Relaxed structures: ZnAl2SnO6

One point defect at a time was put into ZnAl2SnO6: O vacancy (site 1 of 2); Al vacancy (site 1 of 2); Zn-on-Al antisite (site 2 of 2). The perfect cell has 40 atoms. Its lattice was held, and the atoms relaxed.

ZnAl2SnO6 (R3), relaxed in r2SCAN:
{"group": "R3", "cell": {"a": 5.023, "c": 13.366}, "sites": [["Al", "3a", 0, 0, 0.0141], ["Al", "3a", 0, 0, 0.5148], ["O", "9b", 0.0118, 0.3817, 0.2768], ["O", "9b", 0.0154, 0.6255, 0.7784], ["Sn", "3a", 0, 0, 0.224], ["Zn", "3a", 0, 0, 0.7355]]}

ZnAl2SnO6 (R3), relaxed in r2SCAN+D3(BJ)-ATM:
{"group": "R3", "cell": {"a": 5.014, "c": 13.33}, "sites": [["Al", "3a", 0, 0, 0.0142], ["Al", "3a", 0, 0, 0.5148], ["O", "9b", 0.0118, 0.3821, 0.2767], ["O", "9b", 0.0153, 0.6254, 0.7783], ["Sn", "3a", 0, 0, 0.2242], ["Zn", "3a", 0, 0, 0.7356]]}

A neutral O vacancy (site 1 of 2) in ZnAl2SnO6 (R3), 40-atom cell, relaxed in r2SCAN:
39
Lattice="0 5.7998 4.4553 -5.0228 -2.8999 4.4553 5.0228 -2.8999 4.4553" pbc="T T T"
Al 0.098 -0.021 0.144
Al 2.498 -1.41 2.414
Al -0.02 2.901 2.402
Al -2.507 -1.521 2.459
Sn -0.015 -0.004 2.958
O -0.993 -1.596 3.728
O 1.872 -0.059 3.696
O -0.945 1.617 3.703
Al 2.476 1.43 4.645
Al -0.025 -2.885 4.666
Zn 0.008 2.902 5.335
Zn 2.521 -1.491 5.367
Zn -2.38 -1.204 5.544
O -4.398 -1.514 5.93
O 3.382 0.242 5.949
O -1.905 2.807 5.873
O 0.901 4.595 5.936
O 3.522 -3.114 5.952
O -1.499 -3.025 5.975
O 0.586 -1.495 5.989
O 0.98 1.263 5.967
Al 0.065 -0.005 6.989
Sn -2.436 1.293 7.306
Sn 2.516 1.504 7.448
Sn 0 -2.909 7.476
O 1.524 -0.11 8.14
O 4.401 1.396 8.12
O -3.359 2.985 8.062
O -0.97 -4.533 8.153
O 1.895 -2.963 8.194
O -0.908 -1.239 8.175
O -3.569 -0.191 8.174
O -0.591 1.389 8.203
O 1.6 3.136 8.176
Al 2.432 -1.375 9.016
Zn -0.035 0.033 9.908
O 0.969 -1.631 10.322
O -1.957 -0.048 10.4
O 0.903 1.706 10.434

A neutral O vacancy (site 1 of 2) in ZnAl2SnO6 (R3), 40-atom cell, relaxed in PBEsol:
39
Lattice="0 5.8098 4.4572 -5.0314 -2.9049 4.4572 5.0314 -2.9049 4.4572" pbc="T T T"
Al 0.094 -0.022 0.148
Al 2.504 -1.414 2.418
Al -0.02 2.904 2.403
Al -2.511 -1.523 2.459
Sn -0.014 -0.004 2.967
O -1.001 -1.6 3.731
O 1.88 -0.063 3.698
O -0.946 1.625 3.704
Al 2.479 1.434 4.649
Al -0.022 -2.889 4.673
Zn 0.008 2.907 5.345
Zn 2.526 -1.492 5.378
Zn -2.389 -1.213 5.551
O 3.531 -3.117 5.945
O -4.401 -1.517 5.926
O 3.387 0.24 5.944
O -1.905 2.815 5.87
O 0.902 4.599 5.936
O -1.503 -3.026 5.974
O 0.591 -1.498 5.986
O 0.98 1.268 5.964
Al 0.062 -0.005 6.989
Sn -2.442 1.298 7.318
Sn 0.001 -2.913 7.488
Sn 2.52 1.506 7.458
O 1.523 -0.113 8.143
O 4.414 1.396 8.121
O -3.366 2.994 8.066
O -0.979 -4.543 8.155
O 1.907 -2.976 8.198
O -0.914 -1.232 8.171
O -3.585 -0.194 8.178
O -0.585 1.388 8.209
O 1.606 3.148 8.179
Al 2.436 -1.379 9.023
Zn -0.035 0.034 9.919
O 0.968 -1.632 10.317
O -1.957 -0.049 10.397
O 0.904 1.708 10.434

A neutral O vacancy (site 1 of 2) in ZnAl2SnO6 (R3), 40-atom cell, relaxed in r2SCAN+D3(BJ)-ATM:
39
Lattice="0 5.7897 4.4432 -5.014 -2.8949 4.4432 5.014 -2.8949 4.4432" pbc="T T T"
Al 0.097 -0.021 0.146
Al 2.495 -1.408 2.408
Al -0.02 2.895 2.396
Al -2.503 -1.518 2.453
Sn -0.013 -0.004 2.953
O -0.992 -1.594 3.717
O 1.871 -0.059 3.686
O -0.944 1.616 3.693
Al 2.472 1.428 4.634
Al -0.025 -2.88 4.654
Zn 0.008 2.898 5.323
Zn 2.516 -1.488 5.354
Zn -2.372 -1.197 5.533
O 3.517 -3.109 5.933
O -4.389 -1.511 5.912
O 3.376 0.241 5.932
O 0.977 1.261 5.949
O -1.903 2.803 5.856
O 0.9 4.587 5.919
O -1.498 -3.019 5.957
O 0.584 -1.492 5.97
Al 0.061 -0.005 6.967
Sn -2.433 1.291 7.289
Sn 2.511 1.5 7.432
Sn 0 -2.904 7.459
O -3.355 2.981 8.04
O -0.97 -4.527 8.129
O 1.52 -0.112 8.118
O 4.395 1.394 8.098
O 1.894 -2.959 8.17
O -0.908 -1.235 8.153
O -3.563 -0.192 8.151
O -0.59 1.387 8.179
O 1.597 3.131 8.153
Al 2.428 -1.374 8.993
Zn -0.034 0.033 9.882
O 0.967 -1.63 10.293
O -1.954 -0.048 10.37
O 0.902 1.703 10.403

A neutral Al vacancy (site 1 of 2) in ZnAl2SnO6 (R3), 40-atom cell, spin-polarized, relaxed in r2SCAN:
{"group": "R3", "cell": {"a": 10.046, "c": 13.366}, "sites": [["Al", "3a", 0, 0, 0.9886], ["Al", "9b", 0.1675, 0.3351, 0.8164], ["Al", "9b", 0.1679, 0.3363, 0.3211], ["O", "9b", 0.006, 0.3168, 0.7266], ["O", "9b", 0.0078, 0.1954, 0.2224], ["O", "9b", 0.008, 0.8191, 0.7205], ["O", "9b", 0.0084, 0.6911, 0.2164], ["O", "9b", 0.0199, 0.8505, 0.3795], ["O", "9b", 0.0235, 0.1598, 0.8887], ["O", "9b", 0.1629, 0.4697, 0.2271], ["O", "9b", 0.1728, 0.1503, 0.0565], ["Sn", "3a", 0, 0, 0.7773], ["Sn", "9b", 0.1691, 0.8255, 0.1074], ["Zn", "3a", 0, 0, 0.291], ["Zn", "9b", 0.1674, 0.8267, 0.5983]]}

A neutral Al vacancy (site 1 of 2) in ZnAl2SnO6 (R3), 40-atom cell, spin-polarized, relaxed in PBEsol:
{"group": "R3", "cell": {"a": 10.063, "c": 13.372}, "sites": [["Al", "3a", 0, 0, 0.9886], ["Al", "9b", 0.1667, 0.8301, 0.8171], ["Al", "9b", 0.1678, 0.3379, 0.3189], ["O", "9b", 0.0061, 0.1904, 0.2222], ["O", "9b", 0.0077, 0.8172, 0.722], ["O", "9b", 0.0079, 0.3165, 0.7259], ["O", "9b", 0.0103, 0.6903, 0.2173], ["O", "9b", 0.0224, 0.8537, 0.3784], ["O", "9b", 0.0234, 0.1602, 0.8892], ["O", "9b", 0.1664, 0.4749, 0.2272], ["O", "9b", 0.1733, 0.1531, 0.0561], ["Sn", "3a", 0, 0, 0.7765], ["Sn", "9b", 0.1734, 0.8249, 0.1082], ["Zn", "3a", 0, 0, 0.2873], ["Zn", "9b", 0.1687, 0.8296, 0.5998]]}

A neutral Al vacancy (site 1 of 2) in ZnAl2SnO6 (R3), 40-atom cell, spin-polarized, relaxed in r2SCAN+D3(BJ)-ATM:
{"group": "R3", "cell": {"a": 10.028, "c": 13.33}, "sites": [["Al", "3a", 0, 0, 0.9887], ["Al", "9b", 0.1672, 0.8318, 0.8165], ["Al", "9b", 0.1681, 0.3366, 0.3205], ["O", "9b", 0.0064, 0.3166, 0.7263], ["O", "9b", 0.0074, 0.1946, 0.2224], ["O", "9b", 0.0079, 0.8186, 0.7209], ["O", "9b", 0.0089, 0.6912, 0.2167], ["O", "9b", 0.0208, 0.8516, 0.3796], ["O", "9b", 0.0236, 0.16, 0.8889], ["O", "9b", 0.1643, 0.4717, 0.227], ["O", "9b", 0.1728, 0.1509, 0.0565], ["Sn", "3a", 0, 0, 0.7771], ["Sn", "9b", 0.1701, 0.8254, 0.1074], ["Zn", "3a", 0, 0, 0.2902], ["Zn", "9b", 0.1677, 0.8273, 0.5985]]}

A neutral Zn-on-Al antisite (site 2 of 2) in ZnAl2SnO6 (R3), 40-atom cell, spin-polarized, relaxed in r2SCAN:
{"group": "R3", "cell": {"a": 10.046, "c": 13.366}, "sites": [["Al", "3a", 0, 0, 0.4855], ["Al", "9b", 0.0001, 0.5003, 0.9859], ["Al", "9b", 0.1659, 0.8311, 0.8183], ["O", "9b", 0.0042, 0.8157, 0.7229], ["O", "9b", 0.0063, 0.3172, 0.7207], ["O", "9b", 0.0081, 0.6942, 0.2234], ["O", "9b", 0.0086, 0.1939, 0.2203], ["O", "9b", 0.0171, 0.1647, 0.8826], ["O", "9b", 0.02, 0.8596, 0.3903], ["O", "9b", 0.1737, 0.6931, 0.7246], ["O", "9b", 0.1741, 0.0278, 0.5549], ["Sn", "3a", 0, 0, 0.7791], ["Sn", "9b", 0.1678, 0.336, 0.1097], ["Zn", "3a", 0, 0, 0.2655], ["Zn", "3a", 0, 0, 0.9918], ["Zn", "9b", 0.0004, 0.5006, 0.2674]]}

A neutral Zn-on-Al antisite (site 2 of 2) in ZnAl2SnO6 (R3), 40-atom cell, spin-polarized, relaxed in PBEsol:
{"group": "R3", "cell": {"a": 10.063, "c": 13.372}, "sites": [["Al", "3a", 0, 0, 0.4856], ["Al", "9b", 0.1659, 0.8314, 0.8183], ["Al", "9b", 0.1665, 0.8331, 0.319], ["O", "9b", 0.0047, 0.8155, 0.723], ["O", "9b", 0.0068, 0.3168, 0.7208], ["O", "9b", 0.0082, 0.694, 0.2237], ["O", "9b", 0.0086, 0.1935, 0.2207], ["O", "9b", 0.0168, 0.1648, 0.8832], ["O", "9b", 0.0204, 0.8604, 0.3903], ["O", "9b", 0.174, 0.6938, 0.7242], ["O", "9b", 0.1742, 0.0275, 0.5553], ["Sn", "3a", 0, 0, 0.7792], ["Sn", "9b", 0.1679, 0.3359, 0.1091], ["Zn", "3a", 0, 0, 0.265], ["Zn", "3a", 0, 0, 0.992], ["Zn", "9b", 0.0004, 0.5006, 0.2669]]}

A neutral Zn-on-Al antisite (site 2 of 2) in ZnAl2SnO6 (R3), 40-atom cell, spin-polarized, relaxed in r2SCAN+D3(BJ)-ATM:
{"group": "R3", "cell": {"a": 10.028, "c": 13.33}, "sites": [["Al", "3a", 0, 0, 0.4855], ["Al", "9b", 0.0001, 0.5003, 0.9858], ["Al", "9b", 0.166, 0.8312, 0.8183], ["O", "9b", 0.0042, 0.8155, 0.7229], ["O", "9b", 0.0063, 0.317, 0.7208], ["O", "9b", 0.008, 0.6942, 0.2235], ["O", "9b", 0.0085, 0.1939, 0.2205], ["O", "9b", 0.0171, 0.1647, 0.8828], ["O", "9b", 0.0202, 0.8597, 0.3903], ["O", "9b", 0.1739, 0.6933, 0.7245], ["O", "9b", 0.1741, 0.0279, 0.555], ["Sn", "3a", 0, 0, 0.7788], ["Sn", "9b", 0.1678, 0.336, 0.1095], ["Zn", "3a", 0, 0, 0.2653], ["Zn", "3a", 0, 0, 0.9915], ["Zn", "9b", 0.0005, 0.5007, 0.2673]]}
